Relaxed structures: MgCd2ZnSe4

The amount of As in MgCd2ZnSe4 was varied, by putting it in place of one Se atom (next to 3 Cd and 1 Mg) in cells of 32 and 8 atoms. In each cell the atoms and the lattice relaxed.

MgCd2ZnSe4 (R3m), relaxed in PBEsol (VASP):
{"group": "R3m", "cell": {"a": 4.194, "c": 41.27}, "sites": [["Cd", "3a", 0, 0, 0.2476], ["Cd", "3a", 0, 0, 0.751], ["Mg", "3a", 0, 0, 0.0004], ["Se", "3a", 0, 0, 0.1839], ["Se", "3a", 0, 0, 0.4412], ["Se", "3a", 0, 0, 0.6873], ["Se", "3a", 0, 0, 0.9382], ["Zn", "3a", 0, 0, 0.5004]]}

As substituting for Se (next to 3 Cd and 1 Mg) in MgCd2ZnSe4 (R3m), 6.25% As, spin-polarized, relaxed in PBEsol (VASP):
{"group": "R3m", "cell": {"a": 8.347, "c": 41.61}, "sites": [["As", "3a", 0, 0, 0.059], ["Cd", "3a", 0, 0, 0.2495], ["Cd", "3a", 0, 0, 0.7522], ["Cd", "9b", 0.0015, 0.5008, 0.249], ["Cd", "9b", 0.0128, 0.5064, 0.7532], ["Mg", "3a", 0, 0, 0.9971], ["Mg", "9b", 0.0003, 0.5001, 0.0002], ["Se", "3a", 0, 0, 0.3127], ["Se", "3a", 0, 0, 0.5581], ["Se", "3a", 0, 0, 0.8158], ["Se", "9b", 0, 0.5, 0.5587], ["Se", "9b", 0.0034, 0.5017, 0.0624], ["Se", "9b", 0.0037, 0.5019, 0.312], ["Se", "9b", 0.1668, 0.3336, 0.1497], ["Zn", "3a", 0, 0, 0.4997], ["Zn", "9b", 0.0005, 0.5002, 0.5001]]}

As substituting for Se (next to 3 Cd and 1 Mg) in MgCd2ZnSe4 (R3m), 25% As, spin-polarized, relaxed in PBEsol (VASP):
8
Lattice="2.0555 3.5602 0 -2.0555 3.5602 0 0 -2.3735 14.2215" pbc="T T T"
Mg 0 0 0.054
Se 0 4.747 0.974
Cd 0 4.747 3.586
Se 0 2.374 4.636
Zn 0 2.374 7.067
Se 0 0 7.818
Cd 0 0 10.445
As 0 4.747 11.64
